Relaxed structures: TaNbN2

In TaNbN2, one N atom in 18 was replaced by H, B or C. All runs used one cell of 36 atoms, in which the atoms and the lattice relaxed.

H substituting for N in TaNbN2 (P-6), 1 in 18, relaxed in PBEsol:
36
Lattice="5.1597 -0.0019 5.8131 -2.577 4.4885 5.8092 -2.5759 -4.4904 5.8111" pbc="T T T"
Ta 0.019 -0.001 1.469
Ta 0.118 0.002 4.348
N -0.985 -1.725 4.352
H 2.14 0.035 4.355
N -0.999 1.717 4.351
Nb 0.001 -2.989 5.801
Nb 0.001 2.986 5.8
N 1.561 -2.738 7.282
N -1.003 -1.746 7.252
N -3.158 0.004 7.273
Ta 0.025 -0.001 7.256
N 2.043 0.003 7.295
N -1.015 1.736 7.251
N 1.573 2.726 7.281
Ta -0.027 -2.972 8.708
Nb -2.579 -1.501 8.715
Nb 2.586 -1.498 8.731
Ta -2.579 1.497 8.714
Ta 2.585 1.49 8.728
Nb -0.031 2.967 8.713
N 1.53 -2.736 10.166
N -1.008 -1.754 10.158
N -3.159 0.005 10.157
Ta -0.013 -0.003 10.159
N 2.01 0.003 10.169
N -1.019 1.744 10.161
N 1.542 2.721 10.165
Nb -0.023 -2.969 11.631
Nb 2.58 -1.496 11.619
Nb 2.58 1.488 11.62
Nb -0.02 2.957 11.632
N -3.119 0.002 13.044
N 1.582 -2.744 13.092
Ta -0.019 -0.004 13.091
N 1.594 2.73 13.095
Ta -0.035 -0.005 15.982

B substituting for N in TaNbN2 (P-6), 1 in 18, relaxed in PBEsol:
36
Lattice="5.1858 -0.0011 5.8027 -2.5923 4.52 5.8013 -2.5925 -4.5225 5.8032" pbc="T T T"
Ta 0.008 0 1.47
N -1.008 -1.792 4.346
Ta -0.055 -0.002 4.346
N -1.019 1.784 4.346
B 2.07 -0.004 4.358
Nb -2.587 -1.502 5.802
Nb -2.586 1.5 5.802
N -1.011 -1.753 7.241
Ta 0.013 -0.001 7.241
N -1.021 1.744 7.242
N 1.573 -2.768 7.265
N -3.17 0.006 7.264
N 2.044 0.005 7.271
N 1.584 2.758 7.265
Ta -0.003 -2.987 8.704
Nb -2.595 -1.498 8.705
Nb 2.606 -1.506 8.705
Ta -2.595 1.495 8.705
Ta 2.605 1.502 8.703
Nb -0.003 2.988 8.704
N 1.582 -2.725 10.148
N -1.005 -1.739 10.146
N -3.197 0.005 10.146
Ta 0.008 -0.002 10.147
N 2.036 0.005 10.149
N -1.016 1.729 10.147
N 1.593 2.717 10.148
Nb 0.005 -2.99 11.603
Nb -2.595 -1.503 11.6
Nb -2.596 1.497 11.6
Nb 0.007 2.982 11.605
N -3.152 0.004 13.042
N 1.593 -2.758 13.072
Ta -0.011 -0.003 13.067
N 1.606 2.747 13.073
Ta -0.059 -0.003 15.953
